Crystal record: Ti4AuZn (C2/m)

Ti4AuZn was built from Hf4AuZn (C2/m; itself made from Hf2Au by substitution) by replacing Hf by Ti.

Method
We optimised the atoms and lattice with plane-wave PBEsol in Quantum ESPRESSO, keeping the symmetry. We then ran r2SCAN (VASP) on the result. For comparison we relaxed it with the machine-learned potential PET-OMat-S and PW91 (VASP).

Computing times, on virtual CPUs of a shared server
Method | k-points | One run
PBEsol (Quantum ESPRESSO) | 12×12×6 | 3.3 min on 8 CPUs
PW91 (VASP) | 12×12×6 | not given
r2SCAN (VASP) | 12×12×6 | not given
PET-OMat-S | n/a | under 1 s on 1 CPU
One run is the wall time to compute the 6-atom cell from scratch, at fixed geometry with those k-points, plus any analysis of its bands, orbitals and charges, which differs between methods.

The density of states is a broadened average over interpolated bands, and can be 20% or more from the value at the Fermi level itself.

Structure
data_Ti4AuZn
_symmetry_space_group_name_H-M 'C2/m'
_symmetry_Int_Tables_number 12
_cell_length_a 11.059
_cell_length_b 3.022
_cell_length_c 6.002
_cell_angle_alpha 90
_cell_angle_beta 105.7
_cell_angle_gamma 90
loop_
_atom_site_label
_atom_site_fract_x
_atom_site_fract_y
_atom_site_fract_z
Zn1 0 0 0.5
Ti1 0.3347 0 0.6604
Ti2 0.3328 0 0.1735
Au1 0 0 0

Properties
Property | Method and value
Formation energy (eV/atom) | PBEsol gives −0.279, PET-OMat-S gives −0.282, PW91 gives −0.265
Volume per atom (Å³) | PBEsol gives 16.09, PET-OMat-S gives 16.83, PW91 gives 16.76
Bulk modulus (GPa) | PET-OMat-S gives 117
Density of states within 0.4 eV of E_F (states/eV per atom) | PBEsol gives 0.76, r2SCAN gives 0.64, PW91 gives 0.81

It has no band gap in PBEsol, and the states at the Fermi level are mainly Ti d.

Stability
At 0 K, PET-OMat-S finds no imaginary vibration in a supercell of 12 atoms.